Relaxed structures: HfO2

In HfO2, a fraction x of the Hf atoms was replaced by Sn. Every composition used one cell of 12 atoms with 4 of these sites, and the atoms and the lattice relaxed.

Hf3SnO8 (I-42m), relaxed in PBE:
{"group": "I-42m", "cell": {"a": 5.109, "c": 10.615}, "sites": [["Hf", "2b", 0, 0, 0.5], ["Hf", "4d", 0, 0.5, 0.25], ["O", "8i", 0.2194, 0.2194, 0.6572], ["O", "8i", 0.2381, 0.2381, 0.9045], ["Sn", "2a", 0, 0, 0]]}

HfSn3O8 (I-42m), unstable to distortion according to a learned potential, relaxed in PBE:
{"group": "I-42m", "cell": {"a": 5.095, "c": 10.902}, "sites": [["Hf", "2b", 0, 0, 0.5], ["O", "8i", 0.2215, 0.2215, 0.3396], ["O", "8i", 0.242, 0.242, 0.0891], ["Sn", "2a", 0, 0, 0], ["Sn", "4d", 0, 0.5, 0.25]]}
